Relaxed structures: Cd3B2O6

One point defect at a time was put into Cd3B2O6: O vacancy (site 2 of 6); O vacancy (site 3 of 6); Cd vacancy (site 3 of 3). The perfect cell has 44 atoms. Its lattice was held, and the atoms relaxed.

Cd3B2O6 (P-1), relaxed in r2SCAN:
{"group": "P-1", "cell": {"a": 6.132, "b": 6.173, "c": 7.45, "alpha": 76.35, "beta": 80.67, "gamma": 82.35}, "sites": [["B", "2i", 0.1204, 0.5651, 0.1386], ["B", "2i", 0.4118, 0.832, 0.3729], ["Cd", "2i", 0.1253, 0.2394, 0.4984], ["Cd", "2i", 0.2292, 0.0645, 0.059], ["Cd", "2i", 0.3678, 0.5565, 0.7944], ["O", "2i", 0.0376, 0.4704, 0.7055], ["O", "2i", 0.1087, 0.7561, 0.9967], ["O", "2i", 0.1921, 0.9268, 0.3821], ["O", "2i", 0.2937, 0.4027, 0.1152], ["O", "2i", 0.4776, 0.1733, 0.8036], ["O", "2i", 0.4879, 0.2566, 0.4722]]}

Cd3B2O6 (P-1), relaxed in PBEsol:
{"group": "P-1", "cell": {"a": 6.112, "b": 6.167, "c": 7.439, "alpha": 76.22, "beta": 80.61, "gamma": 82.38}, "sites": [["B", "2i", 0.1197, 0.5654, 0.1378], ["B", "2i", 0.4123, 0.8323, 0.3732], ["Cd", "2i", 0.1238, 0.2399, 0.4983], ["Cd", "2i", 0.2291, 0.0637, 0.0591], ["Cd", "2i", 0.3686, 0.5562, 0.7945], ["O", "2i", 0.0377, 0.4707, 0.7042], ["O", "2i", 0.108, 0.7574, 0.9951], ["O", "2i", 0.1916, 0.9289, 0.382], ["O", "2i", 0.2939, 0.4024, 0.1129], ["O", "2i", 0.4777, 0.1746, 0.8043], ["O", "2i", 0.4866, 0.2565, 0.471]]}

A neutral O vacancy (site 2 of 6) in Cd3B2O6 (P-1), 44-atom cell, relaxed in r2SCAN:
43
Lattice="-5.313 6.1153 0.0038 0.3859 -4.5122 7.1688 6.9508 6.1207 0.0071" pbc="T T T"
O 0.405 7.538 0.014
O -0.491 1.659 0.099
Cd 2.368 6.528 0.347
Cd -3.931 6.407 0.429
O 2.968 9.16 0.593
O 2.25 2.563 0.869
B 1.365 3.619 0.998
B 2.054 10.023 1.04
O 4.099 5.34 1.358
O -2.01 5.394 1.438
Cd 4.432 2.999 1.485
Cd -1.657 3.098 1.469
O 0.585 3.722 2.134
O 1.322 9.88 2.162
B 3.646 5.718 2.606
O 2.395 6.342 2.645
B -2.462 5.687 2.718
O 1.594 0.161 2.802
O -2.402 2.369 3.364
Cd 1.6 2.259 3.55
O 3.856 2.325 3.482
Cd 0.48 5.446 3.585
Cd 2.356 8.383 3.618
Cd -0.366 -0.611 3.669
O 4.362 5.472 3.737
O -1.725 5.372 3.817
O -0.396 1.514 4.41
B -1.68 2.045 4.48
O 0.503 7.472 4.539
B 4.58 1.995 4.596
O 0.628 -2.119 5.067
O 1.504 4.001 5.069
Cd 3.704 4.587 5.572
Cd -2.467 4.606 5.719
O -2.181 2.277 5.754
O 4.159 2.353 5.858
B -0.182 -2.012 6.182
O -1.099 -0.976 6.244
B 0.689 3.989 6.19
O -0.228 4.996 6.382
Cd -0.353 1.122 6.738
Cd 6.117 0.973 6.859
O 1.651 0.017 7.122

A neutral O vacancy (site 2 of 6) in Cd3B2O6 (P-1), 44-atom cell, relaxed in PBEsol:
43
Lattice="-5.2968 6.1107 0.006 0.3907 -4.501 7.1487 6.928 6.1147 0.0187" pbc="T T T"
O 0.413 7.52 0.032
O -0.478 1.663 0.12
Cd 2.356 6.5 0.343
Cd -3.927 6.391 0.435
O 2.941 9.183 0.573
O 2.247 2.552 0.857
B 1.357 3.609 0.993
B 2.03 10.041 1.04
O 4.08 5.334 1.354
O -2.01 5.374 1.434
Cd 4.413 3.003 1.492
Cd -1.653 3.096 1.468
O 0.589 3.718 2.144
O 1.316 9.89 2.182
B 3.638 5.725 2.607
O 2.385 6.357 2.641
B -2.449 5.686 2.719
O 1.591 0.177 2.796
O -2.405 2.368 3.349
Cd 1.595 2.262 3.547
O 3.845 2.316 3.473
Cd 0.492 5.443 3.584
Cd 2.338 8.387 3.611
Cd -0.353 -0.603 3.67
O 4.358 5.48 3.742
O -1.707 5.371 3.822
O -0.391 1.509 4.403
B -1.68 2.042 4.469
O 0.513 7.455 4.548
B 4.571 1.992 4.593
O 0.632 -2.112 5.046
O 1.503 4.001 5.053
Cd 3.699 4.587 5.56
O -2.178 2.282 5.748
Cd -2.449 4.599 5.709
O 4.157 2.37 5.858
B -0.172 -2.001 6.174
O -1.095 -0.965 6.241
B 0.699 3.985 6.186
O -0.215 4.999 6.395
Cd -0.35 1.13 6.723
Cd 6.119 0.97 6.852
O 1.641 0.016 7.09

A neutral O vacancy (site 3 of 6) in Cd3B2O6 (P-1), 44-atom cell, relaxed in PBEsol:
43
Lattice="-5.2968 6.1107 0.006 0.3907 -4.501 7.1487 6.928 6.1147 0.0187" pbc="T T T"
O -0.454 1.465 0.049
O 2.071 10.748 0.038
Cd -3.748 6.586 0.445
Cd 2.242 6.616 0.519
O 2.279 2.618 0.742
B 1.38 3.651 0.929
O 3.04 8.762 0.889
B 2.139 9.808 1.053
O -1.991 5.356 1.372
Cd 4.44 2.968 1.493
Cd -1.608 3.055 1.46
O 3.894 5.428 1.506
O 0.597 3.698 2.072
O 1.316 9.824 2.171
B -2.355 5.689 2.679
O 1.674 0.163 2.804
B 3.596 5.722 2.777
O -2.368 2.38 3.358
O 3.736 2.431 3.443
Cd 0.775 5.589 3.415
Cd 2.361 8.182 3.452
Cd -0.299 -0.707 3.632
Cd 1.533 2.283 3.58
O -1.534 5.417 3.736
O 4.27 5.546 3.895
O -0.388 1.389 4.354
B -1.633 2.029 4.456
O 0.42 7.604 4.51
B 4.449 2.063 4.553
O 0.678 -2.19 5.022
O 1.418 4.079 5.037
Cd -2.401 4.675 5.589
O -2.048 2.341 5.738
O 3.952 2.33 5.828
Cd 3.632 4.632 5.764
B -0.135 -2.128 6.139
B 0.633 4.092 6.174
O -1.056 -1.093 6.284
O -0.248 5.126 6.445
Cd -0.317 1.086 6.683
Cd 5.766 1.132 6.767
O 1.676 0.101 7.064
O 0.707 3.097 7.154

A neutral Cd vacancy (site 3 of 3) in Cd3B2O6 (P-1), 44-atom cell, spin-polarized, relaxed in r2SCAN:
43
Lattice="-5.313 6.1153 0.0038 0.3859 -4.5122 7.1688 6.9508 6.1207 0.0071" pbc="T T T"
O 1.361 4.675 0.025
O 0.363 7.609 0.057
O 2.095 10.791 0.086
Cd 2.398 6.77 0.33
Cd -3.739 6.598 0.387
O 2.263 2.654 0.84
B 1.374 3.701 1.006
O 3.058 8.831 1.084
B 2.144 9.853 1.067
Cd -1.68 3.075 1.443
O 4.138 5.433 1.397
O -1.987 5.46 1.409
Cd 4.464 2.995 1.503
O 0.532 3.703 2.095
O 1.247 9.873 2.146
B 3.61 5.734 2.618
B -2.467 5.715 2.678
O 2.374 6.316 2.686
O 1.571 0.152 2.752
O -2.324 2.326 3.391
O 3.745 2.324 3.413
Cd 2.416 8.439 3.525
Cd -0.37 -0.668 3.613
Cd 1.542 2.245 3.581
Cd 0.475 5.445 3.577
O 4.357 5.388 3.687
O -1.734 5.4 3.778
O 0.489 7.589 4.344
O -0.395 1.363 4.451
B 4.487 1.928 4.479
B -1.605 2.05 4.512
O 0.67 -2.097 5.044
O 1.199 3.902 4.982
Cd 2.871 -1.329 5.714
O 3.989 1.877 5.748
O -2.012 2.45 5.765
B -0.11 -2.083 6.189
B 0.593 4.009 6.18
O -0.912 -1.019 6.455
O -0.249 5.077 6.456
Cd 5.868 1.063 6.686
Cd -0.27 1.116 6.757
O -0.067 -3.091 7.141
